Relaxed structures: TaNbCN

A uniaxial stress strained TaNbCN along [1-100]. Positive strain is tensile. The atoms and the rest of the lattice relaxed, so that the only stress is the imposed one.

TaNbCN (P3m1), -0.5% uniaxial strain along [1-100], relaxed in PBE (VASP):
{"group": "Cm", "cell": {"a": 5.18, "b": 3.011, "c": 5.751, "beta": 90.0}, "sites": [["C", "2a", 0.3329, 0, 0.9992], ["N", "2a", 0.3333, 0, 0.5012], ["Nb", "2a", 0.1669, 0.5, 0.247], ["Ta", "2a", 0.1669, 0.5, 0.7525]]}

TaNbCN (P3m1), +0.5% uniaxial strain along [1-100], relaxed in PBE (VASP):
{"group": "Cm", "cell": {"a": 5.232, "b": 3.001, "c": 5.746, "beta": 90.0}, "sites": [["C", "2a", 0.1663, 0.5, 0.9991], ["N", "2a", 0.1667, 0.5, 0.5013], ["Nb", "2a", 0.3335, 0, 0.247], ["Ta", "2a", 0.3335, 0, 0.7526]]}

TaNbCN (P3m1), +1% uniaxial strain along [1-100], relaxed in PBE (VASP):
{"group": "Cm", "cell": {"a": 5.258, "b": 2.996, "c": 5.743, "beta": 90.0}, "sites": [["C", "2a", 0.1659, 0.5, 0.9991], ["N", "2a", 0.1667, 0.5, 0.5013], ["Nb", "2a", 0.3337, 0, 0.247], ["Ta", "2a", 0.3337, 0, 0.7526]]}

TaNbCN (P3m1), +1% uniaxial strain along [1-100], other dimensions held, relaxed in PBE (VASP):
{"group": "Cm", "cell": {"a": 5.258, "b": 3.006, "c": 5.749, "beta": 90.0}, "sites": [["C", "2a", 0.1661, 0.5, 0.9991], ["N", "2a", 0.1667, 0.5, 0.5013], ["Nb", "2a", 0.3336, 0, 0.2469], ["Ta", "2a", 0.3336, 0, 0.7527]]}
